Rb2K2Mg4Bi3Sb (I4mm)

Rb2K2Mg4Bi3Sb was modelled from RbKMg2Bi2 (P4mm) by replacing 25% of the Bi by Sb in an ordered pattern.

The geometry is from r2SCAN (VASP, 450 eV cutoff) under symmetry constraints. Single-point runs followed with the hybrid PBEsol0 (VASP). Values from PBEsol (VASP) and the machine-learned potential PET-OMAD-S follow a separate relaxation.

Computing times, on virtual CPUs of a shared Intel Xeon server
Method | k-points | One run
r2SCAN (VASP) | 4×4×4 | 4.9 min on 2 CPUs
PBEsol (VASP) | 4×4×4 | 5.3 min on 1 CPU
r2SCAN+rVV10 (VASP) | 4×4×4 | 7.6 min on 1 CPU
HSE06 (VASP) | 2×2×2 | 4.2 min on 4 CPUs
PBEsol0 (VASP) | 2×2×2 | 3.8 min on 4 CPUs
PET-OMAD-S | n/a | under 1 s on 1 CPU
One run is the wall time to compute the 12-atom cell from scratch, at fixed geometry with those k-points, plus any analysis of its bands, orbitals and charges, which differs between methods.

Spin-orbit coupling is left out of the properties listed below, though the crystal holds Bi and Sb. PBEsol0 is a global hybrid on PBEsol.

Property | r2SCAN | PBEsol | PET-OMAD-S | PBEsol0
Band gap (eV) | 1.08 | 0.58 | n/a | 1.67
Formation energy (eV/atom) | −0.648 | −0.517 | −0.519 | n/a
Volume per atom (Å³) | 34.43 | 33.69 | 33.57 | n/a
Bulk modulus (GPa) | 22 | 21 | 20 | n/a
Harmonic-mean electron mass (m_e) | 0.114 | 0.076 | n/a | n/a
Shear modulus (GPa) | 14 | 13 | 12 | n/a
Debye temperature from elasticity (K) | 178 | 174 | 167 | n/a

In r2SCAN the gap is nearly direct in this ordered cell; the valence edge is mainly Bi p.

At 0 K, PBEsol finds no imaginary vibration at the zone centre.

data_Rb2K2Mg4Bi3Sb
_symmetry_space_group_name_H-M 'I4mm'
_symmetry_Int_Tables_number 107
_cell_length_a 6.947
_cell_length_b 6.947
_cell_length_c 17.122
_cell_angle_alpha 90
_cell_angle_beta 90
_cell_angle_gamma 90
loop_
_atom_site_label
_atom_site_fract_x
_atom_site_fract_y
_atom_site_fract_z
Mg1 0.2488 0.2488 0.3224
K1 0 0.5 0.1526
Rb1 0 0 0.0028
Rb2 0 0 0.5005
Sb1 0 0 0.2268
Bi1 0 0 0.7226
Bi2 0 0.5 0.4214